Li2SiSeS2 (Cc)

Li2SiSeS2 was built from Cu2SiSe3 (Cc) by replacing Cu by Li, then replacing 66.7% of the Se by S in an ordered pattern.

How was it computed?
Our DFT code relaxed the cell in HSE06, with our DFT code's soft PAW datasets, plane waves to 420 eV, Gaussian smearing of 0.02 eV. A copy was also relaxed with r2SCAN (our DFT code).

Computing times, on virtual CPUs of a shared AMD EPYC server
Method | k-points | One run
HSE06 (our DFT code) | 4×4×4 | 1.8 min on 2 CPUs
r2SCAN (our DFT code) | 4×4×4 | 50 s on 1 CPU
r2SCAN+D3(BJ) (GPAW) | 4×4×4 | not given
LC-ωPBE (our DFT code) | 3×3×3 | 2.1 min on 1 CPU
One run is the wall time to compute the 12-atom cell from scratch, at fixed geometry with those k-points, plus any analysis of its bands, orbitals and charges, which differs between methods. Semilocal runs correct the energies, forces and stresses of LC-ωPBE (our DFT code) for a coarse k-mesh, and a single run's time leaves them out.

The formation energy's elemental references include the S8 molecule.

Where are the atoms?
The crystal is monoclinic (Cc). Its primitive cell in extended XYZ format, in Å:
12
Lattice="3.3112 -5.9705 0.123 3.3112 5.9705 0.123 -1.8707 0 6.2048" pbc="T T T"
Si 1.263 -1.015 6.118
Si 2.198 1.015 3.015
Li 3.441 -4.871 0.163
Li 2.506 4.871 3.265
Li 2.217 -3.094 3.238
Li 3.153 3.094 0.135
S -0.73 -0.969 5.541
S 0.206 0.969 2.439
S 3.285 2.713 2.492
S 2.35 -2.713 5.594
Se 2.405 0.879 5.349
Se 3.341 -0.879 2.247

What does the calculation predict?
Property | Method and value
Band gap (eV) | HSE06 gives 4.26, r2SCAN gives 3.67
Formation energy (eV/atom) | HSE06 gives −1.117, r2SCAN gives −1.164
Volume per atom (Å³) | HSE06 gives 20.67, r2SCAN gives 20.68

In HSE06 the gap is indirect. LC-ωPBE typically makes a semiconductor's gap 4.5 eV too wide. The hybrid LC-ωPBE in our DFT code disagrees on the band gap, giving 9.05 eV. MS0 in the program VASP has no result, as its relaxation didn't settle in 14 steps.

What is known of its stability?
At 0 K, HSE06 finds no imaginary vibration at the zone centre. Its HSE06 energy of mixing from Li2SiSe3 and Li2SiS3 in the Cc structure is −10 meV/atom.